Relaxed structures: UO3

One point defect at a time was put into UO3: U vacancy; He interstitial; H interstitial. The perfect cell has 36 atoms. In each cell the atoms and the lattice relaxed.

UO3 (P-3m1), relaxed in PBEsol:
{"group": "P-3m1", "cell": {"a": 3.762, "c": 4.115}, "sites": [["O", "1b", 0, 0, 0.5], ["O", "2d", "1/3", "2/3", 0.1162], ["U", "1a", 0, 0, 0]]}

A neutral U vacancy in UO3 (P-3m1), 36-atom cell, spin-polarized, relaxed in PBEsol:
{"group": "R-3m", "cell": {"a": 11.585, "c": 12.294}, "sites": [["O", "3b", 0, 0, 0.5], ["O", "6c", 0, 0, 0.1863], ["O", "18g", 0, 0.3351, 0.5], ["O", "18h", 0.0889, 0.5445, 0.6478], ["O", "18h", 0.1076, 0.5538, 0.297], ["O", "18h", 0.1094, 0.5547, 0.9688], ["U", "6c", 0, 0, 0.332], ["U", "18f", 0, 0.3392, 0]]}

A neutral He interstitial in UO3 (P-3m1), 36-atom cell, relaxed in PBEsol:
37
Lattice="5.6498 3.2616 -4.1255 5.6505 -3.2623 4.1256 0.0003 -6.5236 -4.1254" pbc="T T T"
O 5.63 -3.309 -6.18
O 1.884 -5.539 -4.625
O 5.659 -5.49 -4.623
O 9.408 -5.49 -4.622
O 3.802 -2.254 -4.576
O 7.533 -2.244 -4.623
O 5.688 1.05 -4.625
U 1.883 -3.337 -4.14
U 5.656 -3.324 -4.137
U 9.412 -3.324 -4.137
U 3.78 -0.051 -4.14
U 7.533 -0.058 -4.123
U 5.652 3.202 -4.123
O 3.774 -4.445 -3.666
O 5.686 -1.134 -3.666
O 7.534 -4.408 -3.637
O 3.787 -6.571 -2.054
O 1.883 -3.374 -2.132
O 7.533 -0.083 -2.054
O 3.813 -0.032 -2.132
O 7.534 -6.594 -2.047
O 5.641 -3.316 -2.047
O 9.426 -3.316 -2.047
He 1.883 -1.146 -1.699
O 5.615 -5.516 -0.451
O 3.729 -2.212 -0.499
O 7.533 -2.193 -0.45
U 5.636 -3.313 -0.015
U 3.765 -0.06 0.003
U 7.533 -0.053 -0.011
O 7.534 -4.408 0.358
O 5.644 -7.707 0.459
O 3.731 -4.396 0.459
O 5.621 -1.121 0.459
O 9.446 -1.122 0.459
O 1.883 -1.146 0.585
O 5.604 -3.294 1.994

A neutral H interstitial in UO3 (P-3m1), 36-atom cell, spin-polarized, relaxed in PBEsol:
37
Lattice="5.6705 3.2628 -4.1268 5.6619 -3.2804 4.124 -0.0114 -6.5425 -4.126" pbc="T T T"
O 5.637 -3.325 -6.208
O 1.879 -5.544 -4.701
O 5.693 1.038 -4.702
O 5.641 -5.529 -4.62
O 9.449 -5.535 -4.621
O 3.674 -2.188 -4.636
O 7.55 -2.233 -4.62
U 1.882 -3.399 -4.188
U 5.656 -3.336 -4.182
U 3.834 -0.031 -4.188
O 3.739 -4.423 -3.723
O 7.547 -4.432 -3.735
O 5.645 -1.133 -3.724
H 1.886 -1.152 -2.402
O 7.544 -6.644 -2.17
O 5.634 -3.324 -2.169
O 9.464 -3.329 -2.17
O 3.79 -6.594 -2.082
O 1.883 -3.388 -2.104
O 7.554 -0.097 -2.082
O 3.825 -0.037 -2.105
O 3.748 -2.23 -0.576
O 5.756 -5.463 -0.511
O 7.551 -2.365 -0.511
U 3.771 -6.605 -0.056
U 1.883 -3.341 -0.053
U 5.603 -3.306 -0.063
U 3.784 -0.061 -0.053
U 7.555 -0.075 -0.056
O 5.685 -7.698 0.402
O 3.789 -4.401 0.402
O 1.887 -1.152 0.436
O 5.652 -1.186 0.402
O 9.455 -1.192 0.401
O 7.548 -4.432 0.747
O 5.613 -3.312 2.02
U 5.655 -3.335 4.072
